Relaxed structures: Ba2HfPbO6

A uniaxial stress strained Ba2HfPbO6 along [001]. Positive strain is tensile. The atoms and the rest of the lattice relaxed, so that the only stress is the imposed one.

Ba2HfPbO6 (P4/mmm), unstable to distortion according to a learned potential, relaxed in r2SCAN+SOC:
{"group": "P4/mmm", "cell": {"a": 4.23, "c": 8.44}, "sites": [["Ba", "2h", 0.5, 0.5, 0.2482], ["Hf", "1a", 0, 0, 0], ["O", "2e", 0, 0.5, 0.5], ["O", "2f", 0, 0.5, 0], ["O", "2g", 0, 0, 0.2436], ["Pb", "1b", 0, 0, 0.5]]}

Ba2HfPbO6 (P4/mmm), -2.4% uniaxial strain along [001], relaxed in r2SCAN (doubtful):
{"group": "P4/mmm", "cell": {"a": 4.255, "c": 8.242}, "sites": [["Ba", "2h", 0.5, 0.5, 0.249], ["Hf", "1a", 0, 0, 0], ["O", "2e", 0, 0.5, 0.5], ["O", "2f", 0, 0.5, 0], ["O", "2g", 0, 0, 0.2446], ["Pb", "1b", 0, 0, 0.5]]}

Ba2HfPbO6 (P4/mmm), -2.4% uniaxial strain along [001], relaxed in PBE:
{"group": "P4/mmm", "cell": {"a": 4.294, "c": 8.32}, "sites": [["Ba", "2h", 0.5, 0.5, 0.2483], ["Hf", "1a", 0, 0, 0], ["O", "2e", 0, 0.5, 0.5], ["O", "2f", 0, 0.5, 0], ["O", "2g", 0, 0, 0.2437], ["Pb", "1b", 0, 0, 0.5]]}

Ba2HfPbO6 (P4/mmm), -2.4% uniaxial strain along [001], relaxed in r2SCAN+SOC:
{"group": "P4/mmm", "cell": {"a": 4.254, "c": 8.238}, "sites": [["Ba", "2h", 0.5, 0.5, 0.2491], ["Hf", "1a", 0, 0, 0], ["O", "2e", 0, 0.5, 0.5], ["O", "2f", 0, 0.5, 0], ["O", "2g", 0, 0, 0.2446], ["Pb", "1b", 0, 0, 0.5]]}

Ba2HfPbO6 (P4/mmm), -1.2% uniaxial strain along [001], relaxed in r2SCAN:
{"group": "P4/mmm", "cell": {"a": 4.243, "c": 8.343}, "sites": [["Ba", "2h", 0.5, 0.5, 0.2485], ["Hf", "1a", 0, 0, 0], ["O", "2e", 0, 0.5, 0.5], ["O", "2f", 0, 0.5, 0], ["O", "2g", 0, 0, 0.2441], ["Pb", "1b", 0, 0, 0.5]]}

Ba2HfPbO6 (P4/mmm), -1.2% uniaxial strain along [001], relaxed in PBE:
{"group": "P4/mmm", "cell": {"a": 4.282, "c": 8.422}, "sites": [["Ba", "2h", 0.5, 0.5, 0.2478], ["Hf", "1a", 0, 0, 0], ["O", "2e", 0, 0.5, 0.5], ["O", "2f", 0, 0.5, 0], ["O", "2g", 0, 0, 0.2431], ["Pb", "1b", 0, 0, 0.5]]}

Ba2HfPbO6 (P4/mmm), -1.2% uniaxial strain along [001], relaxed in r2SCAN+SOC:
{"group": "P4/mmm", "cell": {"a": 4.242, "c": 8.339}, "sites": [["Ba", "2h", 0.5, 0.5, 0.2487], ["Hf", "1a", 0, 0, 0], ["O", "2e", 0, 0.5, 0.5], ["O", "2f", 0, 0.5, 0], ["O", "2g", 0, 0, 0.2441], ["Pb", "1b", 0, 0, 0.5]]}

Ba2HfPbO6 (P4/mmm), +1.2% uniaxial strain along [001], relaxed in r2SCAN:
{"group": "P4/mmm", "cell": {"a": 4.221, "c": 8.546}, "sites": [["Ba", "2h", 0.5, 0.5, 0.2476], ["Hf", "1a", 0, 0, 0], ["O", "2e", 0, 0.5, 0.5], ["O", "2f", 0, 0.5, 0], ["O", "2g", 0, 0, 0.243], ["Pb", "1b", 0, 0, 0.5]]}

Ba2HfPbO6 (P4/mmm), +1.2% uniaxial strain along [001], relaxed in PBE:
{"group": "P4/mmm", "cell": {"a": 4.261, "c": 8.626}, "sites": [["Ba", "2h", 0.5, 0.5, 0.2466], ["Hf", "1a", 0, 0, 0], ["O", "2e", 0, 0.5, 0.5], ["O", "2f", 0, 0.5, 0], ["O", "2g", 0, 0, 0.2418], ["Pb", "1b", 0, 0, 0.5]]}

Ba2HfPbO6 (P4/mmm), +1.2% uniaxial strain along [001], relaxed in r2SCAN+SOC:
{"group": "P4/mmm", "cell": {"a": 4.219, "c": 8.542}, "sites": [["Ba", "2h", 0.5, 0.5, 0.2477], ["Hf", "1a", 0, 0, 0], ["O", "2e", 0, 0.5, 0.5], ["O", "2f", 0, 0.5, 0], ["O", "2g", 0, 0, 0.243], ["Pb", "1b", 0, 0, 0.5]]}

Ba2HfPbO6 (P4/mmm), +2.4% uniaxial strain along [001], relaxed in r2SCAN:
{"group": "P4/mmm", "cell": {"a": 4.211, "c": 8.647}, "sites": [["Ba", "2h", 0.5, 0.5, 0.247], ["Hf", "1a", 0, 0, 0], ["O", "2e", 0, 0.5, 0.5], ["O", "2f", 0, 0.5, 0], ["O", "2g", 0, 0, 0.2424], ["Pb", "1b", 0, 0, 0.5]]}

Ba2HfPbO6 (P4/mmm), +2.4% uniaxial strain along [001], relaxed in PBE:
{"group": "P4/mmm", "cell": {"a": 4.252, "c": 8.729}, "sites": [["Ba", "2h", 0.5, 0.5, 0.2464], ["Hf", "1a", 0, 0, 0], ["O", "2e", 0, 0.5, 0.5], ["O", "2f", 0, 0.5, 0], ["O", "2g", 0, 0, 0.2408], ["Pb", "1b", 0, 0, 0.5]]}

Ba2HfPbO6 (P4/mmm), +2.4% uniaxial strain along [001], relaxed in r2SCAN+SOC:
{"group": "P4/mmm", "cell": {"a": 4.209, "c": 8.643}, "sites": [["Ba", "2h", 0.5, 0.5, 0.2472], ["Hf", "1a", 0, 0, 0], ["O", "2e", 0, 0.5, 0.5], ["O", "2f", 0, 0.5, 0], ["O", "2g", 0, 0, 0.2424], ["Pb", "1b", 0, 0, 0.5]]}

Ba2HfPbO6 (P4/mmm), +2.4% uniaxial strain along [001], other dimensions held, relaxed in r2SCAN:
{"group": "P4/mmm", "cell": {"a": 4.232, "c": 8.647}, "sites": [["Ba", "2h", 0.5, 0.5, 0.247], ["Hf", "1a", 0, 0, 0], ["O", "2e", 0, 0.5, 0.5], ["O", "2f", 0, 0.5, 0], ["O", "2g", 0, 0, 0.2423], ["Pb", "1b", 0, 0, 0.5]]}

Ba2HfPbO6 (P4/mmm), +2.4% uniaxial strain along [001], other dimensions held, relaxed in PBE:
{"group": "P4/mmm", "cell": {"a": 4.271, "c": 8.729}, "sites": [["Ba", "2h", 0.5, 0.5, 0.2464], ["Hf", "1a", 0, 0, 0], ["O", "2e", 0, 0.5, 0.5], ["O", "2f", 0, 0.5, 0], ["O", "2g", 0, 0, 0.2406], ["Pb", "1b", 0, 0, 0.5]]}

Ba2HfPbO6 (P4/mmm), +2.4% uniaxial strain along [001], other dimensions held, relaxed in r2SCAN+SOC:
{"group": "P4/mmm", "cell": {"a": 4.23, "c": 8.643}, "sites": [["Ba", "2h", 0.5, 0.5, 0.2472], ["Hf", "1a", 0, 0, 0], ["O", "2e", 0, 0.5, 0.5], ["O", "2f", 0, 0.5, 0], ["O", "2g", 0, 0, 0.2423], ["Pb", "1b", 0, 0, 0.5]]}
